Relaxed structures: LaScRhSi2

Films of LaScRhSi2 with (100) faces were cut to different thicknesses. Each has the bulk's composition, and bare surfaces. The in-plane lattice was held at the bulk's, and all atoms relaxed.

LaScRhSi2 (I-4m2), relaxed in PBEsol:
{"group": "I-4m2", "cell": {"a": 4.152, "c": 11.018}, "sites": [["La", "2a", 0, 0, 0], ["Rh", "2d", 0, 0.5, 0.75], ["Sc", "2c", 0, 0.5, 0.25], ["Si", "4e", 0, 0, 0.3908]]}

LaScRhSi2 (I-4m2), relaxed in r2SCAN+SOC:
{"group": "I-4m2", "cell": {"a": 4.2, "c": 11.107}, "sites": [["La", "2a", 0, 0, 0], ["Rh", "2d", 0, 0.5, 0.75], ["Sc", "2c", 0, 0.5, 0.25], ["Si", "4e", 0, 0, 0.3904]]}

The (100) surface of LaScRhSi2 (I-4m2), 4.2 Å film, relaxed in r2SCAN:
10
Lattice="4.1988 0 0 0 11.1077 0 0 0 15.0759" pbc="T T F"
Sc 0 2.419 5.559
Si 2.099 0.776 6.273
La 2.099 6.245 6.705
Rh 2.099 3.097 7.104
Si 2.099 9.679 7.367
Si 0 4.125 7.709
Rh 0 8.65 7.972
La 0 0.691 8.371
Si 0 6.33 8.803
Sc 2.099 7.973 9.517

The (100) surface of LaScRhSi2 (I-4m2), 4.2 Å film, relaxed in PBEsol:
10
Lattice="4.1514 0 0 0 11.0185 0 0 0 15.0759" pbc="T T F"
Sc 0 2.437 5.565
Si 2.076 0.775 6.237
La 2.076 6.183 6.739
Rh 2.076 3.046 7.142
Si 2.076 9.596 7.329
Si 0 4.087 7.747
Rh 0 8.555 7.934
La 0 0.674 8.337
Si 0 6.284 8.839
Sc 2.076 7.946 9.511

The (100) surface of LaScRhSi2 (I-4m2), 4.2 Å film, relaxed in r2SCAN+SOC:
10
Lattice="4.1997 0 0 0 11.1059 0 0 0 15.0759" pbc="T T F"
Sc 0 2.421 5.559
Si 2.1 0.776 6.267
La 2.1 6.244 6.708
Rh 2.1 3.095 7.106
Si 2.1 9.677 7.365
Si 0 4.124 7.711
Rh 0 8.647 7.97
La 0 0.691 8.368
Si 0 6.329 8.809
Sc 2.1 7.973 9.517

The (100) surface of LaScRhSi2 (I-4m2), 6.2 Å film, relaxed in r2SCAN:
15
Lattice="4.1988 0 0 0 11.1077 0 0 0 17.1519" pbc="T T F"
Si 2.099 9.775 6.307
La 2.099 5.823 6.522
Si 2.099 1.053 6.607
Sc 0 2.69 6.552
Rh 0 8.382 6.766
Rh 2.099 2.804 8.576
Si 0 4.378 8.576
Si 0 6.78 8.576
Sc 2.099 8.398 8.576
La 0 11.055 8.576
Rh 0 8.382 10.386
Si 2.099 1.053 10.545
Sc 0 2.69 10.599
La 2.099 5.823 10.629
Si 2.099 9.775 10.845

The (100) surface of LaScRhSi2 (I-4m2), 6.2 Å film, relaxed in PBEsol:
15
Lattice="4.1514 0 0 0 11.0185 0 0 0 17.1519" pbc="T T F"
Si 2.076 9.684 6.311
Sc 0 2.69 6.543
La 2.076 5.75 6.557
Si 2.076 1.05 6.653
Rh 0 8.325 6.77
Rh 2.076 2.792 8.576
Si 0 4.334 8.576
Si 0 6.721 8.576
Sc 2.076 8.335 8.576
La 0 10.969 8.576
Rh 0 8.325 10.382
Si 2.076 1.05 10.499
Sc 0 2.69 10.609
La 2.076 5.75 10.595
Si 2.076 9.684 10.841

The (100) surface of LaScRhSi2 (I-4m2), 6.2 Å film, relaxed in r2SCAN+SOC:
15
Lattice="4.1997 0 0 0 11.1059 0 0 0 17.1519" pbc="T T F"
Si 2.1 9.773 6.307
Sc 0 2.69 6.549
La 2.1 5.82 6.523
Si 2.1 1.054 6.607
Rh 0 8.381 6.765
Rh 2.1 2.804 8.576
Si 0 4.375 8.576
Si 0 6.779 8.576
Sc 2.1 8.396 8.576
La 0 11.054 8.576
Rh 0 8.381 10.386
Si 2.1 1.054 10.545
Sc 0 2.69 10.603
La 2.1 5.82 10.629
Si 2.1 9.773 10.845

The (100) surface of LaScRhSi2 (I-4m2), 8.3 Å film, relaxed in r2SCAN:
20
Lattice="4.1988 0 0 0 11.1077 0 0 0 19.2278" pbc="T T F"
Sc 0 2.599 6.405
La 2.099 6.055 6.519
Si 2.099 9.635 6.462
Si 2.099 0.938 6.573
Rh 0 8.441 6.937
Rh 2.099 2.785 8.349
Si 0 4.438 8.279
La 0 11.031 8.586
Si 0 6.801 8.686
Sc 2.099 8.369 8.89
Sc 0 2.815 10.338
Si 2.099 1.247 10.542
La 2.099 5.477 10.642
Rh 0 8.339 10.879
Si 2.099 9.992 10.949
Rh 2.099 2.887 12.291
La 0 0.501 12.709
Si 0 6.492 12.655
Si 0 4.081 12.766
Sc 2.099 8.153 12.823

The (100) surface of LaScRhSi2 (I-4m2), 8.3 Å film, relaxed in PBEsol:
20
Lattice="4.1514 0 0 0 11.0185 0 0 0 19.2278" pbc="T T F"
Sc 0 2.616 6.399
Si 2.076 9.568 6.456
Si 2.076 0.954 6.612
La 2.076 5.958 6.562
Rh 0 8.357 6.939
Si 0 4.382 8.315
Rh 2.076 2.774 8.37
La 0 10.948 8.59
Si 0 6.737 8.719
Sc 2.076 8.308 8.851
Sc 0 2.799 10.377
Si 2.076 1.228 10.509
La 2.076 5.438 10.638
Rh 0 8.283 10.858
Si 2.076 9.891 10.913
Rh 2.076 2.848 12.289
Si 0 6.463 12.616
La 0 0.449 12.666
Si 0 4.059 12.772
Sc 2.076 8.125 12.829
